Relaxed structures: YBiO2I2

Biaxial strain was applied to YBiO2I2 in the (001) plane. Positive strain is tensile. The atoms and the rest of the lattice relaxed, so that the only stress is the imposed one.

YBiO2I2 (P4mm), relaxed in LDA (VASP):
{"group": "P4mm", "cell": {"a": 3.905, "c": 8.992}, "sites": [["Bi", "1b", 0.5, 0.5, 0.2545], ["I", "1a", 0, 0, 0.4595], ["I", "1b", 0.5, 0.5, 0.7961], ["O", "2c", 0, 0.5, 0.117], ["Y", "1a", 0, 0, 0.9978]]}

YBiO2I2 (P4mm), relaxed in HSE06+D3(BJ) (our DFT code):
{"group": "P4mm", "cell": {"a": 3.912, "c": 8.934}, "sites": [["Bi", "1b", 0.5, 0.5, 0.2544], ["I", "1a", 0, 0, 0.462], ["I", "1b", 0.5, 0.5, 0.7924], ["O", "2c", 0, 0.5, 0.1182], ["Y", "1a", 0, 0, 0.9968]]}

YBiO2I2 (P4mm), +1% biaxial strain in the (001) plane, relaxed in r2SCAN+D3(BJ) (our DFT code):
{"group": "P4mm", "cell": {"a": 3.994, "c": 9.173}, "sites": [["Bi", "1b", 0.5, 0.5, 0.25], ["I", "1a", 0, 0, 0.4535], ["I", "1b", 0.5, 0.5, 0.8004], ["O", "2c", 0, 0.5, 0.118], ["Y", "1a", 0, 0, 0.0021]]}

YBiO2I2 (P4mm), +1% biaxial strain in the (001) plane, relaxed in rVV10 (our DFT code):
{"group": "P4mm", "cell": {"a": 4.046, "c": 9.167}, "sites": [["Bi", "1b", 0.5, 0.5, 0.2528], ["I", "1a", 0, 0, 0.46], ["I", "1b", 0.5, 0.5, 0.7955], ["O", "2c", 0, 0.5, 0.1166], ["Y", "1a", 0, 0, 0.0005]]}

YBiO2I2 (P4mm), +1% biaxial strain in the (001) plane, relaxed in LDA (VASP):
{"group": "P4mm", "cell": {"a": 3.944, "c": 8.894}, "sites": [["Bi", "1b", 0.5, 0.5, 0.2544], ["I", "1a", 0, 0, 0.4592], ["I", "1b", 0.5, 0.5, 0.7958], ["O", "2c", 0, 0.5, 0.1169], ["Y", "1a", 0, 0, 0.9986]]}

YBiO2I2 (P4mm), +1% biaxial strain in the (001) plane, relaxed in HSE06+D3(BJ) (our DFT code):
{"group": "P4mm", "cell": {"a": 3.951, "c": 8.845}, "sites": [["Bi", "1b", 0.5, 0.5, 0.2542], ["I", "1a", 0, 0, 0.4615], ["I", "1b", 0.5, 0.5, 0.7921], ["O", "2c", 0, 0.5, 0.1182], ["Y", "1a", 0, 0, 0.9976]]}

YBiO2I2 (P4mm), +2% biaxial strain in the (001) plane, relaxed in r2SCAN+D3(BJ) (our DFT code):
{"group": "P4mm", "cell": {"a": 4.033, "c": 9.087}, "sites": [["Bi", "1b", 0.5, 0.5, 0.2497], ["I", "1a", 0, 0, 0.453], ["I", "1b", 0.5, 0.5, 0.8003], ["O", "2c", 0, 0.5, 0.1179], ["Y", "1a", 0, 0, 0.0031]]}

YBiO2I2 (P4mm), +2% biaxial strain in the (001) plane, relaxed in rVV10 (our DFT code):
{"group": "P4mm", "cell": {"a": 4.086, "c": 9.072}, "sites": [["Bi", "1b", 0.5, 0.5, 0.2526], ["I", "1a", 0, 0, 0.4597], ["I", "1b", 0.5, 0.5, 0.7951], ["O", "2c", 0, 0.5, 0.1165], ["Y", "1a", 0, 0, 0.0015]]}

YBiO2I2 (P4mm), +2% biaxial strain in the (001) plane, relaxed in LDA (VASP):
{"group": "P4mm", "cell": {"a": 3.983, "c": 8.792}, "sites": [["Bi", "1b", 0.5, 0.5, 0.2544], ["I", "1a", 0, 0, 0.4589], ["I", "1b", 0.5, 0.5, 0.7953], ["O", "2c", 0, 0.5, 0.1169], ["Y", "1a", 0, 0, 0.9995]]}

YBiO2I2 (P4mm), +2% biaxial strain in the (001) plane, relaxed in HSE06+D3(BJ) (our DFT code):
{"group": "P4mm", "cell": {"a": 3.991, "c": 8.753}, "sites": [["Bi", "1b", 0.5, 0.5, 0.254], ["I", "1a", 0, 0, 0.4611], ["I", "1b", 0.5, 0.5, 0.7918], ["O", "2c", 0, 0.5, 0.1182], ["Y", "1a", 0, 0, 0.9986]]}

YBiO2I2 (P4mm), +3% biaxial strain in the (001) plane, relaxed in r2SCAN+D3(BJ) (our DFT code):
{"group": "P4mm", "cell": {"a": 4.073, "c": 8.997}, "sites": [["Bi", "1b", 0.5, 0.5, 0.2493], ["I", "1a", 0, 0, 0.4526], ["I", "1b", 0.5, 0.5, 0.8], ["O", "2c", 0, 0.5, 0.1179], ["Y", "1a", 0, 0, 0.0043]]}

YBiO2I2 (P4mm), +3% biaxial strain in the (001) plane, relaxed in rVV10 (our DFT code):
{"group": "P4mm", "cell": {"a": 4.126, "c": 8.974}, "sites": [["Bi", "1b", 0.5, 0.5, 0.2525], ["I", "1a", 0, 0, 0.4594], ["I", "1b", 0.5, 0.5, 0.7946], ["O", "2c", 0, 0.5, 0.1164], ["Y", "1a", 0, 0, 0.0026]]}

YBiO2I2 (P4mm), +3% biaxial strain in the (001) plane, relaxed in LDA (VASP):
{"group": "P4mm", "cell": {"a": 4.022, "c": 8.687}, "sites": [["Bi", "1b", 0.5, 0.5, 0.2542], ["I", "1a", 0, 0, 0.4587], ["I", "1b", 0.5, 0.5, 0.7948], ["O", "2c", 0, 0.5, 0.1168], ["Y", "1a", 0, 0, 0.0006]]}

YBiO2I2 (P4mm), +3% biaxial strain in the (001) plane, relaxed in HSE06+D3(BJ) (our DFT code):
{"group": "P4mm", "cell": {"a": 4.03, "c": 8.658}, "sites": [["Bi", "1b", 0.5, 0.5, 0.2539], ["I", "1a", 0, 0, 0.4608], ["I", "1b", 0.5, 0.5, 0.7914], ["O", "2c", 0, 0.5, 0.1181], ["Y", "1a", 0, 0, 0.9996]]}

YBiO2I2 (P4mm), +3% biaxial strain in the (001) plane, other dimensions held, relaxed in r2SCAN+D3(BJ) (our DFT code):
{"group": "P4mm", "cell": {"a": 4.073, "c": 9.258}, "sites": [["Bi", "1b", 0.5, 0.5, 0.2461], ["I", "1a", 0, 0, 0.4457], ["I", "1b", 0.5, 0.5, 0.8068], ["O", "2c", 0, 0.5, 0.118], ["Y", "1a", 0, 0, 0.0074]]}

YBiO2I2 (P4mm), +3% biaxial strain in the (001) plane, other dimensions held, relaxed in rVV10 (our DFT code):
{"group": "P4mm", "cell": {"a": 4.126, "c": 9.259}, "sites": [["Bi", "1b", 0.5, 0.5, 0.249], ["I", "1a", 0, 0, 0.4525], ["I", "1b", 0.5, 0.5, 0.8015], ["O", "2c", 0, 0.5, 0.1166], ["Y", "1a", 0, 0, 0.0058]]}

YBiO2I2 (P4mm), +3% biaxial strain in the (001) plane, other dimensions held, relaxed in LDA (VASP):
{"group": "P4mm", "cell": {"a": 4.022, "c": 8.993}, "sites": [["Bi", "1b", 0.5, 0.5, 0.2502], ["I", "1a", 0, 0, 0.4502], ["I", "1b", 0.5, 0.5, 0.8031], ["O", "2c", 0, 0.5, 0.117], ["Y", "1a", 0, 0, 0.0044]]}

YBiO2I2 (P4mm), +3% biaxial strain in the (001) plane, other dimensions held, relaxed in HSE06+D3(BJ) (our DFT code):
{"group": "P4mm", "cell": {"a": 4.03, "c": 8.934}, "sites": [["Bi", "1b", 0.5, 0.5, 0.2504], ["I", "1a", 0, 0, 0.4541], ["I", "1b", 0.5, 0.5, 0.7979], ["O", "2c", 0, 0.5, 0.1182], ["Y", "1a", 0, 0, 0.003]]}
